Computed properties of Pb3TeO4I2 (Amm2)

The starting structure is a calculated one, made by putting other elements into a structure from the Materials Project or the Crystallography Open Database and relaxing it with the learned potential PET-OMat.

Structure relaxed by HSE06 in our DFT code. Relaxed separately: r2SCAN (our DFT code) and the machine-learned potential SevenNet-0.

Computing times, on virtual CPUs of a shared AMD EPYC server
Method | k-points | One run
HSE06 (our DFT code) | 4×5×5 | 70 s on 4 CPUs
HSE06 (VASP) | 3×3×3 | not given
r2SCAN (our DFT code) | 4×5×5 | 89 s on 1 CPU
SCAN+rVV10 (VASP) | 4×5×5 | not given
r2SCAN+rVV10 (our DFT code) | 4×5×5 | 46 s on 1 CPU
HISS+SOC (our DFT code) | 3×3×3 | 3.4 min on 4 CPUs
SevenNet-0 | n/a | under 1 s on 1 CPU
One run is the wall time to compute the 10-atom cell from scratch, at fixed geometry with those k-points, plus any analysis of its bands, orbitals and charges, which differs between methods. Semilocal runs correct the energies, forces and stresses of HSE06 (VASP) and HISS+SOC (our DFT code) for a coarse k-mesh, and a single run's time leaves them out.

Spin-orbit coupling is left out of the properties listed below, though the crystal holds I, Pb and Te. The formation energy's elemental references include the I2 molecule.

The crystal is orthorhombic (Amm2). Its primitive cell in JSON:
{"lattice_angstrom": [[5.7115, 0.0, 0.0], [0.0, 2.866, 6.9572], [0.0, -2.866, 6.9572]], "species": ["O", "O", "O", "O", "Te", "I", "I", "Pb", "Pb", "Pb"], "fractional": [[0.7278, 0.3223, 0.8695], [0.2722, 0.8695, 0.3223], [0.2722, 0.3223, 0.8695], [0.7278, 0.8695, 0.3223], [0.5, 0.1524, 0.1524], [0.0, 0.3453, 0.3453], [0.5, 0.8345, 0.8345], [0.0, 0.0004, 0.0004], [0.0, 0.6905, 0.6905], [0.5, 0.4977, 0.4977]]}

At 0 K, PBEsol in our DFT code finds no imaginary vibration at the zone centre.

Property | Method and value
Band gap (eV) | HSE06 gives 2.62, r2SCAN gives 2.16
Formation energy (eV/atom) | HSE06 gives −1.026, r2SCAN gives −1.195, SevenNet-0 gives −1.104
Volume per atom (Å³) | HSE06 gives 22.78, r2SCAN gives 22.75, SevenNet-0 gives 23.58
Bulk modulus (GPa) | SevenNet-0 gives 32

In HSE06 the gap is indirect; the conduction edge is mainly Pb p and Te p.